Relaxed structures: W4STe7

One point defect at a time was put into W4STe7: W vacancy (site 2 of 4); Te-on-W antisite (site 3 of 4); S interstitial. The perfect cell has 24 atoms. Its lattice was held, and the atoms relaxed.

W4STe7 (Cm), relaxed in r2SCAN+rVV10 (our DFT code):
{"group": "Cm", "cell": {"a": 28.908, "b": 3.488, "c": 6.038, "beta": 101.96}, "sites": [["S", "2a", 0.1792, 0, 0.5097], ["Te", "2a", 0.0612, 0, 0.3919], ["Te", "2a", 0.0656, 0.5, 0.8997], ["Te", "2a", 0.1917, 0.5, 0.0248], ["Te", "2a", 0.3097, 0.5, 0.4796], ["Te", "2a", 0.3101, 0, 0.9774], ["Te", "2a", 0.4384, 0, 0.1059], ["Te", "2a", 0.4388, 0.5, 0.6063], ["W", "2a", 0.1281, 0.5, 0.3065], ["W", "2a", 0.1283, 0, 0.7803], ["W", "2a", 0.3742, 0.5, 0.21], ["W", "2a", 0.3744, 0, 0.7079]]}

W4STe7 (Cm), relaxed in rVV10 (our DFT code):
{"group": "Cm", "cell": {"a": 28.995, "b": 3.545, "c": 6.135, "beta": 102.14}, "sites": [["S", "2a", 0.18, 0, 0.5108], ["Te", "2a", 0.0603, 0, 0.3909], ["Te", "2a", 0.065, 0.5, 0.8993], ["Te", "2a", 0.1928, 0.5, 0.0263], ["Te", "2a", 0.3085, 0.5, 0.4784], ["Te", "2a", 0.3091, 0, 0.9758], ["Te", "2a", 0.4392, 0, 0.1066], ["Te", "2a", 0.4398, 0.5, 0.6072], ["W", "2a", 0.1283, 0.5, 0.3078], ["W", "2a", 0.1286, 0, 0.7798], ["W", "2a", 0.374, 0.5, 0.2101], ["W", "2a", 0.3744, 0, 0.7071]]}

W4STe7 (Cm), relaxed in rev-vdW-DF2 (CP2K):
{"group": "Cm", "cell": {"a": 29.108, "b": 3.536, "c": 6.117, "beta": 102.04}, "sites": [["S", "2a", 0.1796, 0, 0.5103], ["Te", "2a", 0.0613, 0, 0.392], ["Te", "2a", 0.066, 0.5, 0.9002], ["Te", "2a", 0.1924, 0.5, 0.0256], ["Te", "2a", 0.3091, 0.5, 0.4788], ["Te", "2a", 0.3096, 0, 0.9765], ["Te", "2a", 0.4382, 0, 0.1056], ["Te", "2a", 0.4387, 0.5, 0.606], ["W", "2a", 0.1286, 0.5, 0.3088], ["W", "2a", 0.1289, 0, 0.7795], ["W", "2a", 0.3738, 0.5, 0.2096], ["W", "2a", 0.3741, 0, 0.707]]}

A neutral W vacancy (site 2 of 4) in W4STe7 (Cm), 24-atom cell, relaxed in r2SCAN+rVV10 (our DFT code):
23
Lattice="-1.2229 -3.4882 5.913 1.2229 -3.4882 -5.913 14.4538 1.7441 -0.0682" pbc="T T T"
Te 2.539 -3.49 -3.677
S 5.808 -3.486 -2.997
Te 9.64 -1.745 -2.925
Te 12.991 -1.745 -2.313
W 11.179 -3.78 -1.87
W 4.015 -3.492 -1.391
Te 2.053 -5.224 -0.667
Te 2.059 -1.751 -0.669
Te 9.11 -3.478 -0.074
Te 9.111 -0.011 -0.073
Te 5.547 -1.742 0.032
Te 5.551 -5.233 0.052
Te 12.392 -3.443 0.58
Te 12.391 -0.047 0.58
W 10.456 -1.745 1.59
W 3.361 -5.233 1.724
W 3.366 -1.742 1.723
Te 1.324 -3.485 2.232
Te 8.028 -1.745 2.816
S 4.581 -3.489 2.919
Te 12.207 -1.745 3.655
W 9.956 -3.199 4.043
W 2.782 -3.483 4.526

A neutral W vacancy (site 2 of 4) in W4STe7 (Cm), 24-atom cell, relaxed in rVV10 (our DFT code):
23
Lattice="-1.2438 -3.5451 6.008 1.2438 -3.5451 -6.008 14.497 1.7726 -0.1116" pbc="T T T"
Te 2.531 -3.546 -3.754
S 5.856 -3.542 -3.063
Te 9.644 -1.776 -2.997
Te 13.058 -1.775 -2.382
W 11.214 -3.841 -1.927
W 4.04 -3.549 -1.434
Te 2.045 -5.306 -0.692
Te 2.053 -1.779 -0.696
Te 9.11 -3.542 -0.097
Te 9.112 -0.004 -0.095
Te 5.596 -5.317 0.04
Te 5.594 -1.769 0.014
Te 12.444 -3.511 0.567
Te 12.445 -0.041 0.566
W 10.478 -1.775 1.586
W 3.371 -5.317 1.743
W 3.378 -1.769 1.74
Te 1.297 -3.54 2.249
Te 8.006 -1.776 2.836
S 4.608 -3.544 2.949
Te 12.259 -1.776 3.687
W 9.97 -3.255 4.081
W 2.785 -3.537 4.577

A neutral W vacancy (site 2 of 4) in W4STe7 (Cm), 24-atom cell, relaxed in rev-vdW-DF2 (CP2K):
23
Lattice="-1.2394 -3.5364 5.99 1.2394 -3.5364 -5.99 14.5535 1.7682 -0.0889" pbc="T T T"
Te 2.561 -3.535 -3.739
S 5.861 -3.532 -3.054
Te 9.69 -1.773 -2.972
Te 13.083 -1.773 -2.358
W 11.248 -3.836 -1.9
W 4.059 -3.537 -1.433
Te 2.076 -5.293 -0.689
Te 2.082 -1.772 -0.693
Te 9.153 -3.533 -0.073
Te 9.154 -0.009 -0.072
Te 5.603 -5.302 0.038
Te 5.602 -1.763 0.015
Te 12.477 -3.498 0.587
Te 12.477 -0.046 0.586
W 10.516 -1.772 1.607
W 3.391 -5.302 1.744
W 3.397 -1.763 1.741
Te 1.328 -3.53 2.246
Te 8.052 -1.773 2.85
S 4.618 -3.534 2.94
Te 12.291 -1.772 3.7
W 10.009 -3.246 4.09
W 2.81 -3.528 4.56

A neutral Te-on-W antisite (site 3 of 4) in W4STe7 (Cm), 24-atom cell, relaxed in r2SCAN+rVV10 (our DFT code):
24
Lattice="-1.2229 -3.4882 5.913 1.2229 -3.4882 -5.913 14.4538 1.7441 -0.0682" pbc="T T T"
W 11.729 -1.74 -4.729
Te 4.715 -2.275 -3.929
Te 2.076 -3.857 -3.504
Te 9.533 -1.738 -3.131
S 6.29 -3.761 -2.637
Te 13.092 -1.736 -2.385
W 11.118 -3.493 -1.791
W 11.118 0.021 -1.803
W 4.07 -3.596 -1.565
Te 2.004 -5.121 -0.586
Te 2.238 -1.668 -0.602
Te 8.95 -3.474 -0.17
Te 8.937 0.008 -0.188
Te 5.663 -5.152 -0.02
Te 5.417 -1.66 0.043
Te 12.475 0.003 0.534
Te 12.485 -3.483 0.558
W 10.509 -1.732 1.191
W 3.349 -1.53 2.024
Te 1.208 -3.325 2.268
Te 8.303 -1.737 2.767
S 4.643 -3.274 2.949
Te 11.901 -1.733 3.52
W 2.846 -3.247 4.456

A neutral Te-on-W antisite (site 3 of 4) in W4STe7 (Cm), 24-atom cell, relaxed in rVV10 (our DFT code):
24
Lattice="-1.2438 -3.5451 6.008 1.2438 -3.5451 -6.008 14.497 1.7726 -0.1116" pbc="T T T"
W 11.777 -1.769 -4.833
Te 4.724 -2.319 -3.992
Te 2.06 -3.897 -3.587
Te 9.542 -1.767 -3.212
S 6.344 -3.83 -2.689
Te 13.162 -1.763 -2.451
W 11.157 -3.554 -1.855
W 11.155 0.025 -1.869
W 4.09 -3.671 -1.601
Te 1.967 -5.21 -0.627
Te 2.233 -1.692 -0.627
Te 8.958 -3.528 -0.202
Te 8.942 0.007 -0.223
Te 5.712 -5.226 -0.018
Te 5.456 -1.684 0.027
Te 12.545 -3.54 0.535
Te 12.532 0.002 0.506
W 10.538 -1.76 1.186
W 3.354 -1.56 2.055
Te 1.189 -3.396 2.293
Te 8.288 -1.766 2.778
S 4.675 -3.319 2.992
Te 11.959 -1.763 3.549
W 2.85 -3.286 4.517

A neutral Te-on-W antisite (site 3 of 4) in W4STe7 (Cm), 24-atom cell, relaxed in rev-vdW-DF2 (CP2K):
24
Lattice="-1.2394 -3.5364 5.99 1.2394 -3.5364 -5.99 14.5535 1.7682 -0.0889" pbc="T T T"
W 11.808 -1.764 -4.803
Te 4.738 -2.291 -3.992
Te 2.073 -3.899 -3.559
Te 9.587 -1.763 -3.182
S 6.352 -3.856 -2.66
Te 13.181 -1.758 -2.431
W 11.191 -3.542 -1.829
W 11.187 0.023 -1.841
W 4.116 -3.661 -1.604
Te 2.014 -5.197 -0.614
Te 2.26 -1.688 -0.622
Te 9.002 -3.52 -0.184
Te 8.986 0.008 -0.202
Te 5.719 -5.217 -0.017
Te 5.479 -1.681 0.03
Te 12.557 0.004 0.525
Te 12.568 -3.531 0.551
W 10.574 -1.755 1.195
W 3.377 -1.545 2.057
Te 1.231 -3.39 2.287
Te 8.341 -1.76 2.792
S 4.687 -3.297 2.991
Te 11.978 -1.758 3.552
W 2.875 -3.28 4.502

A neutral S interstitial in W4STe7 (Cm), 24-atom cell, relaxed in r2SCAN+rVV10 (our DFT code):
25
Lattice="-1.2229 -3.4882 5.913 1.2229 -3.4882 -5.913 14.4538 1.7441 -0.0682" pbc="T T T"
W 11.519 -1.529 -4.569
Te 1.172 -4.184 -4.261
S 3.409 -3.513 -3.415
Te 9.326 -1.634 -3.017
S 6.221 -3.527 -2.818
Te 12.962 -1.603 -2.281
W 10.957 0.147 -1.821
W 10.979 -3.372 -1.711
W 4.352 -3.535 -1.261
Te 2.335 -5.261 -0.525
Te 2.354 -1.816 -0.535
Te 8.78 -3.374 -0.123
Te 8.857 0.113 -0.078
Te 5.81 -5.28 0.176
Te 5.804 -1.763 0.179
Te 12.051 0.101 0.59
Te 12.322 -3.344 0.66
W 10.284 -1.713 1.361
W 3.706 -5.294 1.889
W 3.697 -1.773 1.891
Te 1.63 -3.552 2.35
Te 8.085 -1.601 2.891
S 4.894 -3.53 3.076
Te 11.785 -1.615 3.627
W 3.054 -3.529 4.653

A neutral S interstitial in W4STe7 (Cm), 24-atom cell, relaxed in rVV10 (our DFT code):
25
Lattice="-1.2438 -3.5451 6.008 1.2438 -3.5451 -6.008 14.497 1.7726 -0.1116" pbc="T T T"
W 11.57 -1.536 -4.648
Te 1.176 -4.261 -4.347
S 3.426 -3.554 -3.479
Te 9.337 -1.67 -3.087
S 6.26 -3.576 -2.876
Te 13.062 -1.635 -2.339
W 11.01 0.147 -1.916
W 11.04 -3.437 -1.776
W 4.362 -3.587 -1.295
Te 2.329 -1.841 -0.559
Te 2.307 -5.339 -0.548
Te 8.799 -3.433 -0.161
Te 8.889 0.108 -0.104
Te 5.836 -5.364 0.161
Te 5.826 -1.784 0.166
Te 12.4 -3.402 0.643
Te 12.065 0.087 0.557
W 10.312 -1.772 1.384
W 3.708 -5.367 1.909
W 3.698 -1.797 1.914
Te 1.588 -3.605 2.37
Te 8.068 -1.629 2.914
S 4.907 -3.579 3.112
Te 11.872 -1.651 3.665
W 3.036 -3.58 4.706

A neutral S interstitial in W4STe7 (Cm), 24-atom cell, relaxed in rev-vdW-DF2 (CP2K):
25
Lattice="-1.2394 -3.5364 5.99 1.2394 -3.5364 -5.99 14.5535 1.7682 -0.0889" pbc="T T T"
W 11.603 -1.565 -4.648
Te 1.183 -4.249 -4.325
S 3.442 -3.54 -3.454
Te 9.388 -1.671 -3.075
S 6.272 -3.559 -2.853
Te 13.073 -1.642 -2.339
W 11.036 0.131 -1.872
W 11.063 -3.429 -1.752
W 4.387 -3.568 -1.291
Te 2.347 -5.318 -0.529
Te 2.361 -1.822 -0.536
Te 8.837 -3.434 -0.144
Te 8.91 0.1 -0.1
Te 5.849 -5.343 0.174
Te 5.844 -1.774 0.178
Te 12.133 0.08 0.571
Te 12.42 -3.413 0.651
W 10.353 -1.757 1.36
W 3.73 -5.355 1.931
W 3.724 -1.773 1.932
Te 1.623 -3.573 2.381
Te 8.133 -1.635 2.914
S 4.92 -3.563 3.117
Te 11.87 -1.654 3.654
W 3.068 -3.565 4.703
